Ru5Ir (R32)

The starting structure is that of Ru (P6_3/mmc), with 1/6 of the Ru replaced by Ir in one ordered arrangement.

Method
Structure relaxed by PBEsol in a DFT program. Relaxed separately: the machine-learned potential SevenNet-l3i5.

Computing times, on virtual CPUs of a shared Intel Xeon (Granite Rapids) server
Method | k-points | One run
PBEsol | 9×9×9 | 88 s on 1 CPU
r2SCAN | 9×9×9 | 2.3 min on 2 CPUs
SevenNet-l3i5 | n/a | under 1 s on 1 CPU
One run is the wall time to compute the 6-atom cell from scratch, at fixed geometry with those k-points, plus any analysis of its bands, orbitals and charges, which differs between methods.

The plasma energy is the unscreened one, from the bands' slopes on the Fermi surface, which was sampled on a fine grid of its own, and not on the k-mesh. It is not the plasmon's energy, which is shifted by transitions between bands. Among metals that have been measured, Drude fits to optical data mostly come within 10% of such values for simple and noble metals. They are up to about 40% lower for transition metals and their compounds, and lower still for strongly correlated ones. The mean over directions is a root mean square. Spin-orbit coupling can matter with Ir: in tests on metals with 5d elements, it lowered the plasma energy by 5% typically and 17% at most. The resistivity is only the part that phonons cause in a perfect, ordered crystal, by the Boltzmann equation with harmonic phonons and no thermal expansion. In tests, half of 39 compounds measured 1.2 to 2 times PBEsol's, in part from their defects. A third measured more, carbides often several times as much, and a few somewhat less. Spin-orbit coupling is left out, and can matter with Ir: in tests with Ta, W, Re, Ir and Pt, leaving it out put the resistivity 4 to 36% low. The mean over directions is the inverse of the mean conductivity, and is near a polycrystal's value.

Properties
Property | PBEsol | SevenNet-l3i5
Formation energy (eV/atom) | −0.039 | −0.031
Volume per atom (Å³) | 13.43 | 14.04
Resistivity from phonons at 300 K (mean over directions), in μΩ cm | 7.24 | n/a
Drude plasma energy (mean over directions), in eV | 7.98 | n/a

It has no band gap in PBEsol, and the states at the Fermi level are mainly Ru d.

Stability
At 0 K, PBEsol finds no imaginary vibration in a supercell of 162 atoms.

Structure
{"space_group": "R32 (No. 155, hexagonal axes)", "abc_angstrom": [4.672, 4.672, 12.79], "angles": [90, 90, 120], "sites": [["Ru", "6c", 0, 0, 0.3335], ["Ru", "9e", 0, 0.6672, 0.5], ["Ir", "3a", 0, 0, 0]]}